Relaxed structures: Ti3Pd5

Biaxial strain was applied to Ti3Pd5 in the (001) plane. Positive strain is tensile. The atoms and the rest of the lattice relaxed, so that the only stress is the imposed one.

Ti3Pd5 (P4/mmm), relaxed in N12 (VASP):
{"group": "P4/mmm", "cell": {"a": 3.269, "c": 11.367}, "sites": [["Pd", "1b", 0, 0, 0.5], ["Pd", "2g", 0, 0, 0.2577], ["Pd", "2h", 0.5, 0.5, 0.12], ["Ti", "1a", 0, 0, 0], ["Ti", "2h", 0.5, 0.5, 0.3634]]}

Ti3Pd5 (P4/mmm), -1.5% biaxial strain in the (001) plane, relaxed in r2SCAN (our DFT code):
{"group": "P4/mmm", "cell": {"a": 3.227, "c": 11.64}, "sites": [["Pd", "1b", 0, 0, 0.5], ["Pd", "2g", 0, 0, 0.2585], ["Pd", "2h", 0.5, 0.5, 0.1183], ["Ti", "1a", 0, 0, 0], ["Ti", "2h", 0.5, 0.5, 0.364]]}

Ti3Pd5 (P4/mmm), -1.5% biaxial strain in the (001) plane, relaxed in PBEsol (our DFT code):
{"group": "P4/mmm", "cell": {"a": 3.211, "c": 11.505}, "sites": [["Pd", "1b", 0, 0, 0.5], ["Pd", "2g", 0, 0, 0.2582], ["Pd", "2h", 0.5, 0.5, 0.119], ["Ti", "1a", 0, 0, 0], ["Ti", "2h", 0.5, 0.5, 0.364]]}

Ti3Pd5 (P4/mmm), -1.5% biaxial strain in the (001) plane, relaxed in HSE06 (our DFT code):
{"group": "P4/mmm", "cell": {"a": 3.214, "c": 11.671}, "sites": [["Pd", "1b", 0, 0, 0.5], ["Pd", "2g", 0, 0, 0.2596], ["Pd", "2h", 0.5, 0.5, 0.1178], ["Ti", "1a", 0, 0, 0], ["Ti", "2h", 0.5, 0.5, 0.3641]]}

Ti3Pd5 (P4/mmm), -1.5% biaxial strain in the (001) plane, relaxed in HISS (our DFT code):
{"group": "P4/mmm", "cell": {"a": 3.199, "c": 11.719}, "sites": [["Pd", "1b", 0, 0, 0.5], ["Pd", "2g", 0, 0, 0.26], ["Pd", "2h", 0.5, 0.5, 0.1173], ["Ti", "1a", 0, 0, 0], ["Ti", "2h", 0.5, 0.5, 0.3642]]}

Ti3Pd5 (P4/mmm), +1.5% biaxial strain in the (001) plane, relaxed in r2SCAN (our DFT code):
{"group": "P4/mmm", "cell": {"a": 3.325, "c": 11.29}, "sites": [["Pd", "1b", 0, 0, 0.5], ["Pd", "2g", 0, 0, 0.2568], ["Pd", "2h", 0.5, 0.5, 0.1206], ["Ti", "1a", 0, 0, 0], ["Ti", "2h", 0.5, 0.5, 0.362]]}

Ti3Pd5 (P4/mmm), +1.5% biaxial strain in the (001) plane, relaxed in PBEsol (our DFT code):
{"group": "P4/mmm", "cell": {"a": 3.309, "c": 11.176}, "sites": [["Pd", "1b", 0, 0, 0.5], ["Pd", "2g", 0, 0, 0.2565], ["Pd", "2h", 0.5, 0.5, 0.121], ["Ti", "1a", 0, 0, 0], ["Ti", "2h", 0.5, 0.5, 0.3622]]}

Ti3Pd5 (P4/mmm), +1.5% biaxial strain in the (001) plane, relaxed in HSE06 (our DFT code):
{"group": "P4/mmm", "cell": {"a": 3.312, "c": 11.313}, "sites": [["Pd", "1b", 0, 0, 0.5], ["Pd", "2g", 0, 0, 0.2574], ["Pd", "2h", 0.5, 0.5, 0.1202], ["Ti", "1a", 0, 0, 0], ["Ti", "2h", 0.5, 0.5, 0.3614]]}

Ti3Pd5 (P4/mmm), +1.5% biaxial strain in the (001) plane, relaxed in HISS (our DFT code):
{"group": "P4/mmm", "cell": {"a": 3.296, "c": 11.349}, "sites": [["Pd", "1b", 0, 0, 0.5], ["Pd", "2g", 0, 0, 0.2577], ["Pd", "2h", 0.5, 0.5, 0.1198], ["Ti", "1a", 0, 0, 0], ["Ti", "2h", 0.5, 0.5, 0.3612]]}

Ti3Pd5 (P4/mmm), +3% biaxial strain in the (001) plane, relaxed in r2SCAN (our DFT code):
{"group": "P4/mmm", "cell": {"a": 3.374, "c": 11.159}, "sites": [["Pd", "1b", 0, 0, 0.5], ["Pd", "2g", 0, 0, 0.2558], ["Pd", "2h", 0.5, 0.5, 0.1214], ["Ti", "1a", 0, 0, 0], ["Ti", "2h", 0.5, 0.5, 0.3613]]}

Ti3Pd5 (P4/mmm), +3% biaxial strain in the (001) plane, relaxed in PBEsol (our DFT code):
{"group": "P4/mmm", "cell": {"a": 3.358, "c": 11.052}, "sites": [["Pd", "1b", 0, 0, 0.5], ["Pd", "2g", 0, 0, 0.2555], ["Pd", "2h", 0.5, 0.5, 0.1218], ["Ti", "1a", 0, 0, 0], ["Ti", "2h", 0.5, 0.5, 0.3616]]}

Ti3Pd5 (P4/mmm), +3% biaxial strain in the (001) plane, relaxed in N12 (VASP):
{"group": "P4/mmm", "cell": {"a": 3.367, "c": 11.081}, "sites": [["Pd", "1b", 0, 0, 0.5], ["Pd", "2g", 0, 0, 0.2552], ["Pd", "2h", 0.5, 0.5, 0.1217], ["Ti", "1a", 0, 0, 0], ["Ti", "2h", 0.5, 0.5, 0.3617]]}

Ti3Pd5 (P4/mmm), +3% biaxial strain in the (001) plane, relaxed in HSE06 (our DFT code):
{"group": "P4/mmm", "cell": {"a": 3.361, "c": 11.178}, "sites": [["Pd", "1b", 0, 0, 0.5], ["Pd", "2g", 0, 0, 0.2563], ["Pd", "2h", 0.5, 0.5, 0.1211], ["Ti", "1a", 0, 0, 0], ["Ti", "2h", 0.5, 0.5, 0.3603]]}

Ti3Pd5 (P4/mmm), +3% biaxial strain in the (001) plane, relaxed in HISS (our DFT code):
{"group": "P4/mmm", "cell": {"a": 3.345, "c": 11.206}, "sites": [["Pd", "1b", 0, 0, 0.5], ["Pd", "2g", 0, 0, 0.2565], ["Pd", "2h", 0.5, 0.5, 0.1208], ["Ti", "1a", 0, 0, 0], ["Ti", "2h", 0.5, 0.5, 0.36]]}

Ti3Pd5 (P4/mmm), +3% biaxial strain in the (001) plane, other dimensions held, relaxed in r2SCAN (our DFT code):
{"group": "P4/mmm", "cell": {"a": 3.374, "c": 11.445}, "sites": [["Pd", "1b", 0, 0, 0.5], ["Pd", "2g", 0, 0, 0.2573], ["Pd", "2h", 0.5, 0.5, 0.1202], ["Ti", "1a", 0, 0, 0], ["Ti", "2h", 0.5, 0.5, 0.361]]}

Ti3Pd5 (P4/mmm), +3% biaxial strain in the (001) plane, other dimensions held, relaxed in PBEsol (our DFT code):
{"group": "P4/mmm", "cell": {"a": 3.358, "c": 11.322}, "sites": [["Pd", "1b", 0, 0, 0.5], ["Pd", "2g", 0, 0, 0.2569], ["Pd", "2h", 0.5, 0.5, 0.1207], ["Ti", "1a", 0, 0, 0], ["Ti", "2h", 0.5, 0.5, 0.361]]}

Ti3Pd5 (P4/mmm), +3% biaxial strain in the (001) plane, other dimensions held, relaxed in HSE06 (our DFT code):
{"group": "P4/mmm", "cell": {"a": 3.361, "c": 11.475}, "sites": [["Pd", "1b", 0, 0, 0.5], ["Pd", "2g", 0, 0, 0.258], ["Pd", "2h", 0.5, 0.5, 0.1197], ["Ti", "1a", 0, 0, 0], ["Ti", "2h", 0.5, 0.5, 0.3603]]}

Ti3Pd5 (P4/mmm), +3% biaxial strain in the (001) plane, other dimensions held, relaxed in HISS (our DFT code):
{"group": "P4/mmm", "cell": {"a": 3.345, "c": 11.515}, "sites": [["Pd", "1b", 0, 0, 0.5], ["Pd", "2g", 0, 0, 0.2583], ["Pd", "2h", 0.5, 0.5, 0.1193], ["Ti", "1a", 0, 0, 0], ["Ti", "2h", 0.5, 0.5, 0.3602]]}
